Crystal record: Zr2IrAuSn2 (R3m)

The starting structure is that of HfNiSn (F-43m), with Hf replaced by Zr and Ni replaced by equal parts of Ir and Au in one ordered arrangement.

Method
Our DFT code relaxed the cell in PBEsol, with our DFT code's soft PAW datasets, plane waves to 420 eV, Gaussian smearing of 0.02 eV. That geometry also served for the hybrid HSE06@PBE (GPAW). A copy was also relaxed with the machine-learned potential MACE-MPA-0.

Computing times, on virtual CPUs of a shared Intel Xeon (Granite Rapids) server
Method | k-points | One run
PBEsol (our DFT code) | 7×7×7 | 2 min on 1 CPU
r2SCAN+D3(BJ)-ATM (our DFT code) | 7×7×7 | 62 s on 1 CPU
HSE06@PBE (GPAW) | 4×4×4 | not given
MACE-MPA-0 | n/a | under 1 s on 1 CPU
One run is the wall time to compute the 6-atom cell from scratch, at fixed geometry with those k-points, plus any analysis of its bands, orbitals and charges, which differs between methods.

Spin-orbit coupling is left out of the properties listed below, though the crystal holds Ir. In PBEsol, the conduction edge lies off the points of symmetry and was only roughly located, which at times puts the electron mass 10% or more off.

Properties
Property | Method and value
Band gap (eV) | PBEsol gives 1.16, HSE06@PBE gives 1.47
Formation energy (eV/atom) | PBEsol gives −0.776, MACE-MPA-0 gives −0.665
Volume per atom (Å³) | PBEsol gives 21.55, MACE-MPA-0 gives 22.43
Bulk modulus (GPa) | MACE-MPA-0 gives 113
Harmonic-mean electron mass (m_e) | PBEsol gives 0.607

In PBEsol the gap is indirect; the valence edge is mainly Zr d; the conduction edge is mainly Zr d and Ir d.

Stability
At 0 K, MACE-MPA-0 finds no imaginary vibration in a supercell of 48 atoms.

Structure
The crystal is trigonal (R3m). Its primitive cell in fractional coordinates:
a, b, c = 4.509, 4.509, 7.789 Å; α, β, γ = 90°, 106.83°, 120°
Zr 0.0075 0.0038 0.0113
Zr 0.9932 0.4966 0.4898
Sn 0.4932 0.2466 0.7398
Sn 0.508 0.754 0.262
Ir 0.246 0.123 0.3689
Au 0.2521 0.6261 0.8782